Ba2ZrNbO6 (Fm-3m)

Ba2ZrNbO6 was built from Ba2ZrTiO6 (P4mm; itself made from BaTiO3 by substitution) by replacing Ti by Nb, then relaxing it anew from a structure of space group Fm-3m.

Method
The geometry is from PBE (420 eV cutoff) under symmetry constraints. Values from the machine-learned potential MACE-MPA-0 and r2SCAN follow a separate relaxation.

Computing times, on virtual CPUs of a shared Intel Xeon (Granite Rapids) server
Method | k-points | One run
PBE | 7×7×7 | 7.3 s on 1 CPU
r2SCAN | 7×7×7 | 14 s on 1 CPU
MACE-MPA-0 | n/a | under 1 s on 1 CPU
One run is the wall time to compute the 10-atom cell from scratch, at fixed geometry with those k-points, plus any analysis of its bands, orbitals and charges, which differs between methods.

The density of states is a broadened average over interpolated bands, and can be 20% or more from the value at the Fermi level itself. The k-mesh alone can make changes of about 3% in the density of states, so its trend here is hardly resolved.

Structure
The crystal is cubic (Fm-3m). Its primitive cell in extended XYZ format, in Å:
10
Lattice="0 4.1731 4.1731 4.1731 0 4.1731 4.1731 4.1731 0" pbc="T T T"
O 4.173 2.046 4.173
O 4.173 4.173 2.046
O 2.046 4.173 4.173
O 4.173 6.3 4.173
O 4.173 4.173 6.3
O 6.3 4.173 4.173
Nb 0 0 0
Zr 4.173 4.173 4.173
Ba 2.087 2.087 2.087
Ba 6.26 6.26 6.26

Properties
Property | PBE | MACE-MPA-0 | r2SCAN
Formation energy (eV/atom) | −3.048 | −3.132 | −3.340
Volume per atom (Å³) | 14.53 | 14.86 | 14.31
Bulk modulus (GPa) | 159 | 150 | n/a
Density of states at E_F (states/eV per atom) | 0.22 | n/a | 0.22
Shear modulus (GPa) | 86 | 76 | n/a
Debye temperature from elasticity (K) | 501 | 471 | n/a
Highest phonon at Γ (cm⁻¹) | 719 | 642 | 746

It has no band gap in PBE, and the states at the Fermi level are mainly Nb d and Zr d.

Stability
At 0 K, PBE finds no imaginary vibration at the zone centre.